Relaxed structures: HfTaNb2S8

Biaxial strain was applied to HfTaNb2S8 in the (100) plane. Positive strain is tensile. Indices refer to the conventional cell of the ordered crystal (C2/m). The atoms and the rest of the lattice relaxed, so that the only stress is the imposed one.

HfTaNb2S8 (C2/m), relaxed in rVV10:
{"group": "C2/m", "cell": {"a": 13.219, "b": 3.47, "c": 12.028, "beta": 116.67}, "sites": [["Hf", "2c", 0, 0, 0.5], ["Nb", "4i", 0.0033, 0.5, 0.2353], ["S", "4i", 0.1227, 0, 0.7364], ["S", "4i", 0.127, 0.5, 0.4735], ["S", "4i", 0.1316, 0.5, 0.9861], ["S", "4i", 0.1355, 0, 0.2282], ["Ta", "2a", 0, 0, 0]]}

HfTaNb2S8 (C2/m), +1% biaxial strain in the (100) plane, relaxed in r2SCAN+D3(BJ):
{"group": "C2/m", "cell": {"a": 13.132, "b": 3.464, "c": 12.003, "beta": 116.81}, "sites": [["Hf", "2c", 0, 0, 0.5], ["Nb", "4i", 0.0034, 0.5, 0.2354], ["S", "4i", 0.1207, 0, 0.7358], ["S", "4i", 0.1251, 0.5, 0.4724], ["S", "4i", 0.1294, 0.5, 0.9852], ["S", "4i", 0.1334, 0, 0.2266], ["Ta", "2a", 0, 0, 0]]}

HfTaNb2S8 (C2/m), +1% biaxial strain in the (100) plane, relaxed in rVV10:
{"group": "C2/m", "cell": {"a": 13.191, "b": 3.505, "c": 12.149, "beta": 117.04}, "sites": [["Hf", "2c", 0, 0, 0.5], ["Nb", "4i", 0.0035, 0.5, 0.2349], ["S", "4i", 0.1218, 0, 0.7364], ["S", "4i", 0.1263, 0.5, 0.4731], ["S", "4i", 0.1312, 0.5, 0.9862], ["S", "4i", 0.1353, 0, 0.2278], ["Ta", "2a", 0, 0, 0]]}

HfTaNb2S8 (C2/m), +2% biaxial strain in the (100) plane, relaxed in r2SCAN+D3(BJ):
{"group": "C2/m", "cell": {"a": 13.109, "b": 3.498, "c": 12.122, "beta": 117.15}, "sites": [["Hf", "2c", 0, 0, 0.5], ["Nb", "4i", 0.0035, 0.5, 0.2349], ["S", "4i", 0.1198, 0, 0.7358], ["S", "4i", 0.1242, 0.5, 0.4719], ["S", "4i", 0.129, 0.5, 0.9853], ["S", "4i", 0.133, 0, 0.2262], ["Ta", "2a", 0, 0, 0]]}

HfTaNb2S8 (C2/m), +2% biaxial strain in the (100) plane, relaxed in rVV10:
{"group": "C2/m", "cell": {"a": 13.16, "b": 3.54, "c": 12.269, "beta": 117.41}, "sites": [["Hf", "2c", 0, 0, 0.5], ["Nb", "4i", 0.0037, 0.5, 0.2346], ["S", "4i", 0.121, 0, 0.7364], ["S", "4i", 0.1256, 0.5, 0.4727], ["S", "4i", 0.1308, 0.5, 0.9862], ["S", "4i", 0.135, 0, 0.2274], ["Ta", "2a", 0, 0, 0]]}

HfTaNb2S8 (C2/m), +3% biaxial strain in the (100) plane, relaxed in r2SCAN+D3(BJ):
{"group": "C2/m", "cell": {"a": 13.085, "b": 3.533, "c": 12.241, "beta": 117.49}, "sites": [["Hf", "2c", 0, 0, 0.5], ["Nb", "4i", 0.0036, 0.5, 0.2342], ["S", "4i", 0.1188, 0, 0.7357], ["S", "4i", 0.1232, 0.5, 0.4712], ["S", "4i", 0.1285, 0.5, 0.9854], ["S", "4i", 0.1325, 0, 0.2259], ["Ta", "2a", 0, 0, 0]]}

HfTaNb2S8 (C2/m), +3% biaxial strain in the (100) plane, relaxed in rVV10:
{"group": "C2/m", "cell": {"a": 13.127, "b": 3.574, "c": 12.389, "beta": 117.77}, "sites": [["Hf", "2c", 0, 0, 0.5], ["Nb", "4i", 0.0036, 0.5, 0.2342], ["S", "4i", 0.1202, 0, 0.7363], ["S", "4i", 0.1247, 0.5, 0.4722], ["S", "4i", 0.1303, 0.5, 0.9863], ["S", "4i", 0.1345, 0, 0.227], ["Ta", "2a", 0, 0, 0]]}

HfTaNb2S8 (C2/m), +3% biaxial strain in the (100) plane, other dimensions held, relaxed in r2SCAN+D3(BJ):
{"group": "C2/m", "cell": {"a": 13.232, "b": 3.533, "c": 12.241, "beta": 117.14}, "sites": [["Hf", "2c", 0, 0, 0.5], ["Nb", "4i", 0.0033, 0.5, 0.2342], ["S", "4i", 0.1174, 0, 0.735], ["S", "4i", 0.1217, 0.5, 0.4704], ["S", "4i", 0.1269, 0.5, 0.9847], ["S", "4i", 0.1306, 0, 0.225], ["Ta", "2a", 0, 0, 0]]}

HfTaNb2S8 (C2/m), +3% biaxial strain in the (100) plane, other dimensions held, relaxed in rVV10:
{"group": "C2/m", "cell": {"a": 13.3, "b": 3.574, "c": 12.389, "beta": 117.35}, "sites": [["Hf", "2c", 0, 0, 0.5], ["Nb", "4i", 0.0032, 0.5, 0.2341], ["S", "4i", 0.1187, 0, 0.7355], ["S", "4i", 0.1229, 0.5, 0.4712], ["S", "4i", 0.1285, 0.5, 0.9854], ["S", "4i", 0.1322, 0, 0.2259], ["Ta", "2a", 0, 0, 0]]}
